Relaxed structures from a DFT study of Ta on Hf's site in HfSiO4 (I41/amd)

They can include metastable forms and reference structures, such as a clean host or a free molecule. Learned potentials proposed many of the starting structures, and made any amorphous part.

A periodic cell (Hf15O64Si16Ta, charge +1), relaxed in r2SCAN:
96
Lattice="6.5812 -6.5812 5.9708 6.5812 6.5812 5.9708 -6.5812 -6.5812 5.9708" pbc="T T T"
O -1.215 -1.646 2.648
O 1.215 -1.646 2.648
Si 0 -1.646 3.731
Hf 3.291 1.644 3.732
O 3.304 -2.865 4.149
O 3.303 -0.427 4.149
O 0 -2.862 4.814
O 0 -0.431 4.814
Hf 0.001 -4.938 5.223
Si 3.317 -1.646 5.221
O -4.515 -4.929 5.641
O -2.075 -4.937 5.634
O 2.075 -4.938 5.635
O 4.516 -4.929 5.641
O 2.076 1.645 5.634
O 4.516 1.637 5.642
O 2.112 -1.646 6.315
O 4.575 -1.646 6.284
Si -3.292 -4.936 6.716
Si 3.292 -4.936 6.716
Hf 0.001 -1.647 6.708
Ta 6.58 -1.645 6.717
Si 3.292 1.643 6.717
Hf 6.581 4.934 6.724
O 0.001 -6.156 7.124
O 6.582 -6.116 7.117
O 0 -3.716 7.131
O 6.582 -3.652 7.148
O 6.582 0.36 7.147
O 6.582 2.823 7.118
O -3.29 -6.152 7.799
O 3.291 -6.152 7.799
O -3.298 -3.713 7.792
O 3.299 -3.712 7.791
O 3.297 0.419 7.792
O 3.29 2.86 7.799
Hf -3.289 -8.228 8.209
Hf 3.29 -8.228 8.208
Si 0.001 -4.939 8.204
Si 6.582 -4.911 8.211
Hf 3.272 -1.646 8.222
Si 6.581 1.619 8.211
O -1.215 -8.227 8.64
O 1.216 -8.228 8.64
O -1.214 -1.646 8.62
O 1.215 -1.646 8.621
O 5.393 -1.647 8.563
O 7.77 -1.647 8.562
O -1.213 -4.946 9.291
O 1.214 -4.945 9.292
O 5.363 -4.924 9.283
O 7.801 -4.925 9.283
O 5.363 1.632 9.283
O 7.8 1.632 9.283
Si 0 -8.227 9.712
Hf 3.292 -4.937 9.701
Si 0 -1.647 9.702
Si 6.581 -1.646 9.692
Hf 3.293 1.646 9.701
Hf 9.87 1.645 9.703
O 3.279 -9.445 10.12
O 3.279 -7.009 10.121
O 3.299 -2.859 10.112
O 9.864 -2.86 10.112
O 3.299 -0.433 10.113
O 9.864 -0.433 10.112
O 0 -9.416 10.842
O 0.001 -7.039 10.842
O 0 -2.861 10.783
O 6.582 -2.862 10.764
O 0.001 -0.432 10.783
O 6.581 -0.431 10.764
Hf 0 -11.537 11.181
Si 3.265 -8.228 11.193
Hf -0.001 -4.917 11.181
Hf 6.582 -4.936 11.194
Si 3.293 -1.646 11.201
Si 9.871 -1.646 11.2
O 2.066 -4.944 11.611
O 4.506 -4.936 11.604
O 2.006 -8.228 12.256
O 4.469 -8.228 12.287
O 2.07 -1.646 12.273
O 4.511 -1.647 12.28
O 8.653 -1.646 12.279
O 11.094 -1.646 12.273
Si 3.289 -4.938 12.686
Hf 6.582 -1.645 12.686
O 6.582 -6.158 13.101
O 6.582 -3.717 13.095
O 3.283 -6.162 13.761
O 3.291 -3.722 13.77
Hf 3.311 -8.228 14.195
Si 6.582 -4.935 14.174
O 5.368 -4.929 15.261
O 7.794 -4.928 15.263

A periodic cell (Hf15O64Si16Ta, charge -1, atomic moments summing to 1.6 μB), relaxed in r2SCAN:
96
Lattice="6.5812 -6.5812 5.9708 6.5812 6.5812 5.9708 -6.5812 -6.5812 5.9708" pbc="T T T"
O -1.223 -1.655 2.668
O 1.223 -1.655 2.669
Si 0 -1.658 3.736
Hf 3.3 1.643 3.737
O 3.285 -2.867 4.155
O 3.312 -0.435 4.151
O 0 -2.876 4.807
O 0 -0.445 4.822
Hf -0.001 -4.942 5.232
Si 3.302 -1.65 5.239
O -4.502 -4.953 5.638
O 4.502 -4.954 5.637
O 2.073 -4.937 5.649
O 2.07 1.639 5.65
O 4.495 1.663 5.632
O -2.072 -4.937 5.651
O 4.482 -1.656 6.341
O 2.064 -1.643 6.3
Si -3.295 -4.94 6.725
Si 3.295 -4.94 6.724
Hf 0 -1.651 6.722
Si 3.292 1.643 6.722
Hf 6.583 4.907 6.715
Ta 6.582 -1.759 6.869
O 6.581 -3.863 7.113
O 0.001 -3.719 7.106
O 6.581 0.454 7.076
O 0 -6.155 7.171
O 6.581 -6.235 7.153
O 6.581 2.871 7.163
O -3.284 -6.16 7.8
O 3.284 -6.159 7.801
O -3.314 -3.724 7.802
O 3.315 -3.726 7.802
O 3.28 0.434 7.807
O 3.299 2.858 7.803
Hf -3.282 -8.234 8.221
Hf 3.281 -8.234 8.224
Si 6.582 -5.021 8.227
Si 0 -4.91 8.219
Hf 3.3 -1.647 8.208
Si 6.582 1.615 8.2
O -1.215 -8.287 8.61
O 1.215 -8.286 8.61
O -1.217 -1.654 8.628
O 1.217 -1.653 8.627
O 5.339 -1.606 8.706
O 7.824 -1.606 8.706
O 5.365 -4.982 9.308
O 7.798 -4.982 9.309
O -1.239 -4.83 9.261
O 1.239 -4.83 9.26
O 5.367 1.616 9.296
O 7.795 1.617 9.297
Si 0 -8.194 9.708
Hf 3.281 -4.937 9.712
Si 0 -1.64 9.708
Si 6.581 -1.642 9.749
Hf 3.292 1.642 9.712
Hf 9.87 1.642 9.707
O 3.297 -9.449 10.125
O 3.27 -7.016 10.121
O 3.3 -2.861 10.122
O 9.863 -2.861 10.122
O 3.268 -0.425 10.132
O 9.896 -0.426 10.132
O 0 -6.823 10.507
O -0.001 -9.384 10.816
O 6.581 -2.879 10.795
O -0.001 -2.848 10.797
O -0.001 -0.414 10.773
O 6.582 -0.435 10.834
Hf 0.002 -11.496 11.212
Si 3.279 -8.231 11.21
Hf 0.002 -4.957 11.196
Hf 6.58 -4.947 11.206
Si 3.289 -1.647 11.202
Si 9.874 -1.647 11.202
O 2.086 -4.919 11.604
O 4.512 -4.943 11.622
O 2.099 -8.237 12.311
O 4.518 -8.224 12.27
O 2.078 -1.658 12.285
O 11.085 -1.659 12.285
O 4.508 -1.646 12.277
O 8.655 -1.647 12.277
Si 3.289 -4.939 12.694
Hf 6.581 -1.655 12.715
O 6.582 -6.161 13.119
O 6.582 -3.735 13.094
O 3.301 -6.149 13.778
O 3.283 -3.722 13.774
Hf 3.281 -8.227 14.176
Si 6.581 -4.935 14.189
O 5.365 -4.916 15.266
O 7.798 -4.915 15.265

A periodic cell (Hf15O64Si16Ta, atomic moments summing to 0.8 μB), relaxed in r2SCAN:
96
Lattice="6.5812 -6.5812 5.9708 6.5812 6.5812 5.9708 -6.5812 -6.5812 5.9708" pbc="T T T"
O -1.215 -1.645 2.65
O 1.216 -1.645 2.65
Si 0 -1.643 3.731
Hf 3.288 1.646 3.727
O 3.284 -2.859 4.14
O 3.284 -0.427 4.141
O 0 -2.858 4.813
O 0.001 -0.428 4.812
Hf 0 -4.931 5.221
Si 3.287 -1.643 5.221
O -4.503 -4.94 5.636
O -2.07 -4.935 5.639
O 2.072 -4.935 5.638
O 4.503 -4.94 5.635
O 2.073 1.648 5.638
O 4.504 1.652 5.635
O 2.07 -1.644 6.303
O 4.492 -1.643 6.302
Si -3.288 -4.936 6.717
Si 3.289 -4.936 6.716
Hf 0 -1.643 6.719
Ta 6.583 -1.647 6.718
Si 3.29 1.649 6.716
Hf 6.583 4.94 6.713
O 0.001 -6.154 7.128
O 6.582 -6.156 7.131
O 0.001 -3.719 7.137
O 6.582 -3.735 7.131
O 6.581 0.444 7.133
O 6.581 2.868 7.129
O -3.289 -6.154 7.793
O 3.29 -6.153 7.794
O -3.283 -3.721 7.797
O 3.284 -3.722 7.798
O 3.286 0.435 7.798
O 3.291 2.866 7.794
Hf -3.293 -8.225 8.209
Hf 3.293 -8.225 8.212
Si 0 -4.939 8.212
Si 6.582 -4.939 8.213
Hf 3.29 -1.644 8.197
Si 6.582 1.651 8.21
O -1.216 -8.224 8.635
O 1.216 -8.224 8.634
O -1.217 -1.643 8.624
O 1.218 -1.643 8.623
O 5.381 -1.645 8.588
O 7.782 -1.644 8.589
O -1.214 -4.948 9.294
O 1.215 -4.947 9.293
O 5.365 -4.941 9.292
O 7.798 -4.941 9.293
O 5.365 1.657 9.291
O 7.798 1.657 9.292
Si 0 -8.225 9.711
Hf 3.293 -4.935 9.704
Si 0.001 -1.643 9.701
Si 6.582 -1.644 9.693
Hf 3.292 1.648 9.704
Hf 9.872 1.649 9.7
O 3.299 -9.441 10.111
O 3.299 -7.008 10.111
O 3.304 -2.858 10.11
O 9.861 -2.858 10.11
O 3.306 -0.428 10.11
O 9.859 -0.429 10.11
O 0 -9.426 10.815
O 0 -7.025 10.817
O 0 -2.862 10.778
O 6.582 -2.859 10.771
O 0 -0.426 10.78
O 6.582 -0.427 10.768
Hf 0.001 -11.517 11.209
Si 3.296 -8.225 11.191
Hf 0.003 -4.933 11.208
Hf 6.581 -4.936 11.192
Si 3.296 -1.644 11.192
Si 9.867 -1.643 11.193
O 2.078 -4.929 11.607
O 4.51 -4.933 11.611
O 2.091 -8.224 12.271
O 4.513 -8.225 12.273
O 2.076 -1.644 12.267
O 4.512 -1.643 12.274
O 8.653 -1.644 12.275
O 11.088 -1.644 12.268
Si 3.293 -4.933 12.688
Hf 6.581 -1.644 12.687
O 6.583 -6.148 13.106
O 6.583 -3.714 13.1
O 3.297 -6.147 13.768
O 3.292 -3.714 13.765
Hf 3.291 -8.225 14.164
Si 6.582 -4.929 14.182
O 5.367 -4.922 15.264
O 7.797 -4.922 15.264

A periodic cell (Hf41O168Si42Ta, charge +1), relaxed in r2SCAN:
252
Lattice="-13.1625 0 5.9708 -6.5812 -13.1625 0 3.2906 3.2906 14.927" pbc="T T T"
O -4.58 -8.226 0.315
Si -3.294 -4.939 0.746
O -6.581 -12.683 1.144
O -6.581 -10.229 1.176
O -9.873 -12.728 1.828
O -3.302 -6.162 1.82
O -3.29 -3.724 1.827
Si -6.581 -11.486 2.243
Si -6.581 -4.967 2.243
Hf -3.29 -1.645 2.236
O -7.77 -8.226 2.593
O -5.395 -8.226 2.593
O -5.367 -1.659 2.648
O -1.214 -1.632 2.647
O -11.945 -11.511 3.32
O -7.801 -11.495 3.311
O -7.8 -4.957 3.312
O -5.362 -4.957 3.312
Hf -9.875 -11.521 3.732
Si -6.582 -8.226 3.724
Hf -9.875 -4.931 3.732
Hf -3.286 -4.931 3.731
Si -6.582 -1.652 3.731
O -9.86 -9.436 4.138
O -9.86 -7.016 4.138
O -3.305 -7.016 4.138
O -9.871 -2.861 4.146
O -3.289 -2.86 4.142
O -3.291 -0.429 4.142
O -13.179 -9.442 4.816
O -6.583 -9.442 4.793
O -13.178 -7.013 4.816
O -6.582 -7.01 4.793
O -6.582 -2.869 4.81
O -6.581 -0.433 4.808
O 0 -0.421 4.809
Hf -13.165 -11.521 5.226
Hf -6.581 -11.52 5.226
Si -9.872 -8.226 5.229
Hf -13.164 -4.935 5.226
Hf -6.581 -4.932 5.225
Si -9.872 -1.644 5.226
Si -3.29 -1.645 5.224
O -17.68 -11.505 5.643
O -15.243 -11.517 5.634
O -11.088 -11.511 5.635
O -8.656 -11.514 5.633
O -11.088 -4.942 5.636
O -8.656 -4.938 5.634
O -4.506 -4.937 5.633
O -2.074 -4.94 5.633
O -15.288 -8.226 6.32
O -11.095 -8.225 6.3
O -8.654 -8.225 6.305
O -4.514 -8.226 6.303
O -11.091 -1.639 6.304
O -8.656 -1.644 6.305
O -4.507 -1.647 6.303
O -2.074 -1.644 6.304
Si -16.457 -11.514 6.717
Si -9.872 -11.515 6.717
Hf -13.167 -8.226 6.712
Hf -6.583 -8.227 6.721
Si -9.872 -4.936 6.717
Si -3.29 -4.937 6.714
Hf -13.162 -1.643 6.724
Hf -6.581 -1.644 6.719
O -13.17 -10.297 7.13
O -6.582 -10.3 7.124
O -13.17 -6.151 7.129
O -6.577 -6.152 7.125
O -13.163 -3.716 7.13
O -6.577 -3.722 7.13
O -6.581 0.432 7.127
O 0.001 0.432 7.129
O -16.466 -10.289 7.79
O -9.87 -10.298 7.796
O -9.87 -6.153 7.796
O -3.292 -6.152 7.796
O -9.872 -3.718 7.795
O -3.289 -3.722 7.796
O -9.873 0.436 7.8
O -3.29 0.431 7.796
Si -13.164 -11.515 8.209
Si -6.581 -11.515 8.21
Hf -16.429 -8.227 8.225
Hf -9.873 -8.225 8.213
Hf -3.289 -8.228 8.21
Si -13.163 -4.934 8.21
Si -6.579 -4.937 8.21
Hf -9.869 -1.644 8.209
Hf -3.289 -1.643 8.207
O -14.376 -8.225 8.625
O -11.949 -8.224 8.617
O -7.795 -8.225 8.623
O -5.365 -8.223 8.623
O -11.949 -1.632 8.617
O -7.795 -1.645 8.623
O -5.362 -1.648 8.621
O -1.216 -1.647 8.621
O -18.525 -11.496 9.283
O -14.381 -11.512 9.289
O -11.948 -11.515 9.289
O -14.381 -4.94 9.288
O -11.947 -4.935 9.29
O -7.795 -4.939 9.289
O -5.363 -4.939 9.294
O -1.216 1.65 9.289
O 1.217 1.648 9.29
Hf -16.45 -11.522 9.703
Hf -9.873 -11.515 9.701
Si -13.156 -8.225 9.705
Si -6.58 -8.225 9.705
Hf -9.873 -4.935 9.7
Hf -3.289 -4.935 9.697
Si -13.162 -1.639 9.702
Si -6.578 -1.645 9.702
Si 0.001 -1.647 9.702
O -16.466 -9.436 10.109
O -9.873 -9.441 10.115
O -9.871 -7.009 10.116
O -3.29 -7.005 10.116
O -9.872 -2.861 10.112
O -3.289 -2.868 10.116
O -9.873 -0.429 10.116
O -3.29 -0.43 10.117
O -13.161 -9.442 10.783
O -6.577 -9.441 10.786
O -13.161 -7.008 10.783
O -6.578 -7.009 10.787
O -13.163 -2.857 10.78
O -6.578 -2.862 10.784
O -6.576 -0.43 10.784
O -0.004 -0.431 10.784
Si -16.457 -8.226 11.199
Si -9.872 -8.225 11.196
Si -3.29 -8.223 11.191
Hf -13.158 -4.933 11.195
Hf -6.584 -4.935 11.194
Si -9.873 -1.647 11.195
Si -3.29 -1.649 11.19
Hf -6.58 1.646 11.195
Hf 0 1.645 11.194
O -17.669 -11.514 11.605
O -15.237 -11.513 11.606
O -11.082 -4.935 11.61
O -8.647 -4.935 11.61
O -4.506 -4.936 11.625
O -2.074 -4.937 11.627
O -4.506 1.645 11.608
O -2.073 1.648 11.608
O 2.074 1.644 11.607
O -15.239 -8.226 12.274
O -11.086 -8.224 12.279
O -8.655 -8.225 12.276
O -4.5 -8.213 12.282
O -4.5 -1.66 12.281
O -2.08 -1.659 12.281
O -11.087 -1.647 12.277
O -8.655 -1.648 12.274
Si -16.453 -11.516 12.688
Hf -13.16 -8.227 12.689
Hf -6.586 -8.23 12.689
Si -9.864 -4.936 12.688
Si -3.291 -4.936 12.695
Hf -13.161 -1.645 12.689
Hf -6.586 -1.642 12.687
Hf 0.005 -1.642 12.687
Si -3.289 1.652 12.686
O -13.161 -10.302 13.102
O -6.576 -10.3 13.103
O -13.164 -6.152 13.101
O -6.56 -6.155 13.108
O -13.164 -3.719 13.1
O -6.56 -3.717 13.108
O -6.577 0.426 13.102
O -0.004 0.427 13.103
O -16.456 -10.3 13.768
O -9.87 -10.303 13.774
O -9.857 -6.149 13.773
O -3.291 -6.124 13.826
O -9.857 -3.723 13.773
O -3.291 -3.75 13.826
O -9.87 0.43 13.767
O -3.289 0.431 13.766
Hf -3.29 -8.252 14.166
Hf -9.87 -8.228 14.182
Si -13.161 -4.936 14.18
Si -6.55 -4.936 14.177
Hf -9.87 -1.644 14.181
Hf -3.29 -1.621 14.165
Si -6.579 1.644 14.181
Si 0 1.645 14.182
O -14.379 -8.225 14.593
O -11.944 -8.225 14.597
O -7.791 -8.226 14.591
O -5.355 -8.215 14.6
O -5.354 -1.658 14.6
O -1.226 -1.658 14.599
O -11.944 -1.647 14.595
O -7.791 -1.648 14.591
O -5.293 -4.936 15.243
O -14.375 -4.936 15.267
O -11.942 -4.937 15.259
O -7.747 -4.937 15.278
O -7.795 1.643 15.262
O -5.362 1.638 15.261
O -1.217 1.64 15.262
O 1.218 1.65 15.262
Si -13.163 -8.227 15.674
Si -6.578 -8.224 15.674
Hf -9.869 -4.937 15.665
Ta -3.291 -4.936 15.673
Si -6.578 -1.65 15.673
Hf -9.871 1.642 15.672
Hf -3.29 1.643 15.679
O -16.452 -9.442 16.089
O -9.869 -9.447 16.088
O -9.865 -7.01 16.086
O -9.865 -2.868 16.087
O -3.291 -2.934 16.104
O -3.29 -0.48 16.07
O -9.87 -0.432 16.085
O -6.57 -7 16.747
O -6.569 -2.874 16.747
O -13.166 -9.443 16.755
O -13.165 -7.011 16.756
O -13.164 -2.862 16.756
O -6.581 -0.437 16.756
Si -9.87 -8.228 17.166
Hf -13.16 -4.936 17.165
Hf -6.608 -4.936 17.183
Si -9.87 -1.649 17.165
Hf -6.583 1.642 17.164
O -11.094 -4.937 17.576
O -8.663 -4.938 17.584
O -8.655 1.643 17.58
O -4.505 1.632 17.574
O -11.087 -8.226 18.245
O -8.655 -1.653 18.246
O -11.087 -1.648 18.245
O -15.243 -8.214 18.253
Hf -13.157 -8.231 18.658
Si -9.886 -4.937 18.661
Si -9.873 1.638 18.657
O -13.183 -6.155 19.078
O -13.183 -3.717 19.078
O -6.585 2.862 19.071
O -9.873 0.429 19.743
O -9.873 2.858 19.737
Si -13.194 -4.936 20.147
O -11.952 -1.646 20.561

A periodic cell (Hf41O168Si42Ta, charge -1, atomic moments summing to 1.6 μB), relaxed in r2SCAN:
252
Lattice="-13.1625 0 5.9708 -6.5812 -13.1625 0 3.2906 3.2906 14.927" pbc="T T T"
O -4.483 -8.236 0.372
Si -3.29 -4.936 0.744
O -6.581 -10.438 1.13
O -6.579 -12.82 1.185
O -9.867 -12.737 1.826
O -3.283 -6.146 1.83
O -3.295 -3.72 1.827
Si -6.58 -11.595 2.247
Si -6.581 -4.953 2.212
Hf -3.29 -1.649 2.241
O -7.823 -8.208 2.726
O -5.341 -8.209 2.726
O -1.219 -1.674 2.661
O -5.361 -1.632 2.656
O -7.794 -11.551 3.332
O -11.948 -11.522 3.32
O -7.791 -4.953 3.315
O -5.371 -4.956 3.316
Hf -9.87 -11.517 3.733
Hf -9.864 -4.941 3.728
Hf -3.298 -4.942 3.73
Si -6.58 -1.643 3.73
Si -6.582 -8.229 3.769
O -9.867 -2.864 4.143
O -3.296 -2.865 4.147
O -3.289 -0.43 4.148
O -9.88 -9.448 4.153
O -9.892 -7.005 4.156
O -3.272 -7.006 4.157
O -6.582 -9.456 4.833
O -13.159 -9.446 4.809
O -13.155 -7.012 4.81
O -6.583 -7.017 4.849
O -6.581 -2.862 4.806
O -6.581 -0.43 4.815
O 0 -0.445 4.815
Hf -13.163 -11.518 5.225
Hf -6.581 -11.528 5.232
Si -9.877 -8.228 5.226
Hf -13.162 -4.942 5.222
Hf -6.58 -4.94 5.218
Si -9.87 -1.649 5.223
Si -3.29 -1.648 5.225
O -17.662 -11.531 5.63
O -15.234 -11.515 5.644
O -11.09 -11.516 5.637
O -8.656 -11.513 5.64
O -11.088 -4.933 5.639
O -8.654 -4.935 5.637
O -4.508 -4.932 5.638
O -2.074 -4.93 5.642
O -15.222 -8.223 6.293
O -11.089 -8.232 6.311
O -8.66 -8.229 6.308
O -4.505 -8.23 6.309
O -11.084 -1.659 6.305
O -8.653 -1.646 6.302
O -4.508 -1.646 6.303
O -2.073 -1.649 6.304
Si -16.455 -11.521 6.72
Si -9.874 -11.515 6.716
Hf -13.167 -8.23 6.717
Hf -6.582 -8.226 6.731
Si -9.871 -4.938 6.716
Si -3.292 -4.932 6.72
Hf -13.162 -1.669 6.71
Hf -6.58 -1.65 6.716
O -13.161 -10.305 7.13
O -6.583 -10.305 7.139
O -13.159 -6.163 7.133
O -6.584 -6.153 7.141
O -13.161 -3.736 7.13
O -6.585 -3.719 7.126
O -6.583 0.426 7.133
O 0.002 0.424 7.133
O -16.454 -10.312 7.808
O -9.874 -10.301 7.799
O -9.871 -6.154 7.796
O -3.293 -6.152 7.794
O -9.869 -3.723 7.798
O -3.292 -3.717 7.801
O -9.873 0.422 7.796
O -3.293 0.429 7.787
Si -13.164 -11.52 8.211
Hf -16.461 -8.224 8.204
Hf -9.875 -8.226 8.211
Hf -3.291 -8.223 8.212
Si -13.162 -4.948 8.213
Si -6.584 -4.932 8.211
Hf -9.873 -1.65 8.211
Hf -3.291 -1.644 8.211
Si 0.001 1.641 8.214
O -14.379 -8.234 8.62
O -11.946 -8.231 8.629
O -7.8 -8.23 8.627
O -5.367 -8.23 8.627
O -11.941 -1.673 8.633
O -7.799 -1.654 8.62
O -5.368 -1.646 8.622
O -1.212 -1.647 8.622
O -18.53 -11.552 9.304
O -14.381 -11.517 9.29
O -11.947 -11.517 9.289
O -14.377 -4.94 9.293
O -11.944 -4.944 9.291
O -7.799 -4.93 9.292
O -5.366 -4.927 9.286
O -1.216 1.641 9.291
O 1.218 1.646 9.291
Hf -16.455 -11.516 9.707
Si -13.167 -8.231 9.703
Si -6.583 -8.228 9.707
Hf -9.868 -4.937 9.705
Hf -3.292 -4.939 9.713
Si -13.162 -1.663 9.705
Si -6.585 -1.645 9.702
Si 0.004 -1.646 9.703
Hf -3.291 1.643 9.7
O -16.447 -9.448 10.125
O -9.872 -9.442 10.117
O -9.871 -7.009 10.117
O -3.291 -7.021 10.096
O -9.867 -2.864 10.119
O -3.29 -2.854 10.13
O -9.867 -0.431 10.117
O -3.291 -0.426 10.081
O -13.166 -9.447 10.784
O -6.58 -9.444 10.785
O -13.166 -7.015 10.783
O -6.589 -7.01 10.783
O -13.16 -2.874 10.789
O -6.577 -2.859 10.784
O -6.607 -0.421 10.77
O 0.026 -0.422 10.771
Si -16.45 -8.227 11.198
Si -9.872 -8.226 11.197
Si -3.291 -8.219 11.197
Hf -13.165 -4.943 11.198
Hf -6.568 -4.936 11.2
Si -9.868 -1.646 11.197
Si -3.29 -1.619 11.195
Hf -6.581 1.642 11.197
Hf 0 1.643 11.198
O -17.669 -11.519 11.616
O -15.237 -11.515 11.612
O -4.507 -4.983 11.584
O -2.075 -4.983 11.583
O -11.088 -4.938 11.608
O -8.655 -4.936 11.612
O -4.507 1.643 11.606
O -2.076 1.645 11.606
O 2.077 1.65 11.607
O -4.53 -1.545 12.236
O -2.051 -1.545 12.236
O -15.236 -8.231 12.282
O -11.09 -8.224 12.274
O -8.656 -8.223 12.277
O -4.509 -8.206 12.274
O -11.087 -1.646 12.274
O -8.654 -1.646 12.278
Hf -13.164 -8.227 12.689
Hf -6.579 -8.22 12.692
Si -9.872 -4.937 12.689
Si -3.291 -4.901 12.683
Hf -13.162 -1.653 12.689
Hf -6.568 -1.641 12.687
Hf -0.012 -1.642 12.687
Si -9.871 1.646 12.693
Si -3.29 1.647 12.69
O -13.161 -10.297 13.104
O -6.583 -10.297 13.102
O -13.16 -6.155 13.102
O -6.581 -6.148 13.105
O -13.157 -3.723 13.102
O -6.564 -3.722 13.101
O -6.595 0.437 13.097
O 0.015 0.437 13.095
O -3.291 -3.536 13.497
O -16.451 -10.301 13.774
O -9.872 -10.287 13.758
O -9.878 -6.153 13.768
O -3.291 -6.093 13.79
O -9.878 -3.719 13.766
O -9.87 0.428 13.771
O -3.29 0.449 13.783
Hf -9.872 -8.226 14.184
Hf -3.291 -8.204 14.19
Si -13.161 -4.938 14.182
Si -6.571 -4.934 14.194
Hf -3.289 -1.654 14.178
Hf -9.869 -1.647 14.18
Si -6.583 1.647 14.181
Si 0.002 1.647 14.18
O -14.377 -8.229 14.596
O -11.947 -8.228 14.595
O -7.801 -8.221 14.6
O -5.372 -8.238 14.587
O -11.945 -1.653 14.59
O -7.804 -1.647 14.599
O -5.378 -1.625 14.578
O -1.2 -1.625 14.577
O -14.38 -4.935 15.254
O -11.947 -4.938 15.262
O -7.815 -4.928 15.25
O -5.391 -4.944 15.299
O -7.8 1.646 15.261
O 1.216 1.635 15.261
O -5.37 1.651 15.262
O -1.212 1.652 15.26
Si -13.162 -8.227 15.676
Si -6.579 -8.228 15.675
Hf -9.872 -4.936 15.676
Si -6.58 -1.643 15.67
Hf -9.872 1.647 15.678
Hf -3.289 1.637 15.668
Ta -3.292 -5.047 15.817
O -3.29 -2.829 16.019
O -16.451 -9.444 16.095
O -9.875 -9.441 16.085
O -9.876 -7.01 16.09
O -9.875 -2.86 16.087
O -9.874 -0.428 16.089
O -3.29 -0.395 16.117
O -13.167 -9.442 16.756
O -13.156 -7.011 16.754
O -6.583 -7.019 16.764
O -13.166 -2.861 16.754
O -6.588 -2.853 16.758
O -6.579 -0.425 16.751
Si -9.874 -8.229 17.167
Hf -13.176 -4.938 17.17
Hf -6.576 -4.933 17.159
Si -9.874 -1.645 17.168
Hf -6.578 1.645 17.168
O -11.091 -4.935 17.583
O -8.657 -4.938 17.575
O -8.653 1.644 17.58
O -4.509 1.659 17.583
O -15.237 -8.206 18.245
O -11.089 -8.229 18.249
O -11.089 -1.65 18.248
O -8.655 -1.643 18.246
Hf -13.166 -8.222 18.663
Si -9.871 -4.938 18.657
Si -9.87 1.652 18.66
O -13.164 -6.151 19.076
O -13.182 -3.724 19.072
O -6.581 2.86 19.073
O -9.872 0.427 19.732
O -9.871 2.867 19.735
Si -13.175 -4.936 20.164
O -11.938 -1.649 20.569
